Relaxed structures: Sc2Ru3Ni

In Sc2Ru3Ni, one Sc atom in 8 was replaced by Mn, Zr or Hf. All runs used one cell of 24 atoms, in which the atoms and the lattice relaxed.

Sc2Ru3Ni (R-3m), relaxed in r2SCAN+rVV10:
{"group": "R-3m", "cell": {"a": 5.072, "c": 12.389}, "sites": [["Ni", "3a", 0, 0, 0], ["Ru", "9d", 0, 0.5, 0.5], ["Sc", "6c", 0, 0, 0.3767]]}

Sc2Ru3Ni (R-3m), relaxed in HSE06:
{"group": "R-3m", "cell": {"a": 5.047, "c": 12.527}, "sites": [["Ni", "3a", 0, 0, 0], ["Ru", "9d", 0, 0.5, 0.5], ["Sc", "6c", 0, 0, 0.3783]]}

Sc2Ru3Ni (R-3m), relaxed in HSE12s:
{"group": "R-3m", "cell": {"a": 5.03, "c": 12.546}, "sites": [["Ni", "3a", 0, 0, 0], ["Ru", "9d", 0, 0.5, 0.5], ["Sc", "6c", 0, 0, 0.3789]]}

Mn substituting for Sc in Sc2Ru3Ni (R-3m), 1 in 8, spin-polarized, relaxed in r2SCAN:
{"group": "R3m", "cell": {"a": 10.142, "c": 12.389}, "sites": [["Mn", "3a", 0, 0, 0.6243], ["Ni", "3a", 0, 0, 0.9996], ["Ni", "9b", 0, 0.5, 0.9997], ["Ru", "9b", 0.0832, 0.1665, 0.1657], ["Ru", "9b", 0.1665, 0.0832, 0.8315], ["Ru", "18c", 0.0003, 0.2488, 0.5014], ["Sc", "3a", 0, 0, 0.3808], ["Sc", "9b", 0.0015, 0.5007, 0.6235], ["Sc", "9b", 0.0074, 0.5037, 0.3753]]}

Mn substituting for Sc in Sc2Ru3Ni (R-3m), 1 in 8, spin-polarized, relaxed in PBEsol:
{"group": "R3m", "cell": {"a": 10.083, "c": 12.286}, "sites": [["Mn", "3a", 0, 0, 0.6244], ["Ni", "3a", 0, 0, 0.999], ["Ni", "9b", 0.0001, 0.5001, 0], ["Ru", "9b", 0.0833, 0.1666, 0.1653], ["Ru", "9b", 0.1663, 0.0832, 0.8306], ["Ru", "18c", 0.0003, 0.2485, 0.5021], ["Sc", "3a", 0, 0, 0.3808], ["Sc", "9b", 0.0016, 0.5008, 0.6238], ["Sc", "9b", 0.0081, 0.504, 0.3748]]}

Mn substituting for Sc in Sc2Ru3Ni (R-3m), 1 in 8, spin-polarized, relaxed in r2SCAN+rVV10:
{"group": "R3m", "cell": {"a": 10.116, "c": 12.345}, "sites": [["Mn", "3a", 0, 0, 0.624], ["Ni", "3a", 0, 0, 0.9994], ["Ni", "9b", 0.0003, 0.5002, 0.9998], ["Ru", "9b", 0.0833, 0.1665, 0.1656], ["Ru", "9b", 0.1665, 0.0832, 0.8314], ["Ru", "18c", 0.0002, 0.2487, 0.5016], ["Sc", "3a", 0, 0, 0.3805], ["Sc", "9b", 0.0015, 0.5008, 0.6236], ["Sc", "9b", 0.0073, 0.5037, 0.3752]]}

Mn substituting for Sc in Sc2Ru3Ni (R-3m), 1 in 8, spin-polarized, relaxed in HSE06:
{"group": "R3m", "cell": {"a": 10.08, "c": 12.479}, "sites": [["Mn", "3a", 0, 0, 0.6229], ["Ni", "3a", 0, 0, 0.9998], ["Ni", "9b", 0.0006, 0.5003, 0.9997], ["Ru", "9b", 0.0832, 0.1664, 0.1659], ["Ru", "9b", 0.1666, 0.0833, 0.8321], ["Ru", "18c", 0.0003, 0.2491, 0.5011], ["Sc", "3a", 0, 0, 0.3817], ["Sc", "9b", 0.0014, 0.5007, 0.6223], ["Sc", "9b", 0.0071, 0.5035, 0.3764]]}

Zr substituting for Sc in Sc2Ru3Ni (R-3m), 1 in 8, relaxed in r2SCAN:
{"group": "R3m", "cell": {"a": 10.186, "c": 12.418}, "sites": [["Ni", "3a", 0, 0, 0.9992], ["Ni", "9b", 0.0001, 0.5, 0.0005], ["Ru", "9b", 0.0836, 0.1671, 0.1662], ["Ru", "9b", 0.167, 0.0835, 0.8325], ["Ru", "18c", 0.0001, 0.2509, 0.5008], ["Sc", "3a", 0, 0, 0.3751], ["Sc", "9b", 0.1668, 0.3336, 0.9568], ["Sc", "9b", 0.1675, 0.3351, 0.7103], ["Zr", "3a", 0, 0, 0.622]]}

Zr substituting for Sc in Sc2Ru3Ni (R-3m), 1 in 8, relaxed in PBEsol:
{"group": "R3m", "cell": {"a": 10.131, "c": 12.326}, "sites": [["Ni", "3a", 0, 0, 0.9993], ["Ni", "9b", 0.0001, 0.5001, 0.0004], ["Ru", "9b", 0.0835, 0.167, 0.1663], ["Ru", "9b", 0.1669, 0.0835, 0.8325], ["Ru", "18c", 0.0001, 0.2505, 0.5008], ["Sc", "3a", 0, 0, 0.3747], ["Sc", "9b", 0.1668, 0.3335, 0.9571], ["Sc", "9b", 0.1675, 0.3351, 0.71], ["Zr", "3a", 0, 0, 0.6225]]}

Zr substituting for Sc in Sc2Ru3Ni (R-3m), 1 in 8, relaxed in r2SCAN+rVV10:
{"group": "R3m", "cell": {"a": 10.16, "c": 12.374}, "sites": [["Ni", "3a", 0, 0, 0.9992], ["Ni", "9b", 0.0001, 0.5001, 0.0004], ["Ru", "9b", 0.0836, 0.1671, 0.1662], ["Ru", "9b", 0.167, 0.0835, 0.8325], ["Ru", "18c", 0.0001, 0.251, 0.5008], ["Sc", "3a", 0, 0, 0.3751], ["Sc", "9b", 0.1668, 0.3336, 0.957], ["Sc", "9b", 0.1676, 0.3351, 0.7101], ["Zr", "3a", 0, 0, 0.6221]]}

Zr substituting for Sc in Sc2Ru3Ni (R-3m), 1 in 8, relaxed in HSE06:
{"group": "R3m", "cell": {"a": 10.106, "c": 12.511}, "sites": [["Ni", "3a", 0, 0, 0.999], ["Ni", "9b", 0.0003, 0.5002, 0.0006], ["Ru", "9b", 0.0838, 0.1677, 0.1658], ["Ru", "9b", 0.1674, 0.0837, 0.8322], ["Ru", "18c", 0.0002, 0.2534, 0.5013], ["Sc", "3a", 0, 0, 0.3778], ["Sc", "9b", 0.167, 0.3339, 0.9559], ["Sc", "9b", 0.1673, 0.3346, 0.7113], ["Zr", "3a", 0, 0, 0.6183]]}

Zr substituting for Sc in Sc2Ru3Ni (R-3m), 1 in 8, relaxed in HSE12s:
{"group": "R3m", "cell": {"a": 10.074, "c": 12.526}, "sites": [["Ni", "3a", 0, 0, 0.999], ["Ni", "9b", 0.0004, 0.5002, 0.0006], ["Ru", "9b", 0.0838, 0.1676, 0.1659], ["Ru", "9b", 0.1672, 0.0836, 0.8322], ["Ru", "18c", 0.0002, 0.253, 0.5013], ["Sc", "3a", 0, 0, 0.3781], ["Sc", "9b", 0.1669, 0.3338, 0.9553], ["Sc", "9b", 0.1673, 0.3347, 0.7118], ["Zr", "3a", 0, 0, 0.6178]]}

Hf substituting for Sc in Sc2Ru3Ni (R-3m), 1 in 8, relaxed in r2SCAN:
{"group": "R3m", "cell": {"a": 10.182, "c": 12.402}, "sites": [["Hf", "3a", 0, 0, 0.6222], ["Ni", "3a", 0, 0, 0.999], ["Ni", "9b", 0.1671, 0.3342, 0.3339], ["Ru", "9b", 0.0835, 0.1671, 0.1661], ["Ru", "9b", 0.1666, 0.0833, 0.8317], ["Ru", "18c", 0.0002, 0.2496, 0.5013], ["Sc", "3a", 0, 0, 0.3747], ["Sc", "9b", 0.1667, 0.3333, 0.9567], ["Sc", "9b", 0.1674, 0.3348, 0.7103]]}

Hf substituting for Sc in Sc2Ru3Ni (R-3m), 1 in 8, relaxed in PBEsol:
{"group": "R3m", "cell": {"a": 10.128, "c": 12.313}, "sites": [["Hf", "3a", 0, 0, 0.6225], ["Ni", "3a", 0, 0, 0.9991], ["Ni", "9b", 0.167, 0.3339, 0.3338], ["Ru", "9b", 0.0835, 0.1671, 0.1662], ["Ru", "9b", 0.1666, 0.0833, 0.8318], ["Ru", "18c", 0.0002, 0.2496, 0.5012], ["Sc", "3a", 0, 0, 0.3744], ["Sc", "9b", 0.1667, 0.3334, 0.957], ["Sc", "9b", 0.1675, 0.3349, 0.71]]}

Hf substituting for Sc in Sc2Ru3Ni (R-3m), 1 in 8, relaxed in r2SCAN+rVV10:
{"group": "R3m", "cell": {"a": 10.156, "c": 12.358}, "sites": [["Hf", "3a", 0, 0, 0.6224], ["Ni", "3a", 0, 0, 0.999], ["Ni", "9b", 0.1671, 0.3341, 0.3338], ["Ru", "9b", 0.0835, 0.1671, 0.1661], ["Ru", "9b", 0.1666, 0.0833, 0.8318], ["Ru", "18c", 0.0002, 0.2497, 0.5013], ["Sc", "3a", 0, 0, 0.3747], ["Sc", "9b", 0.1667, 0.3334, 0.9569], ["Sc", "9b", 0.1674, 0.3349, 0.7102]]}
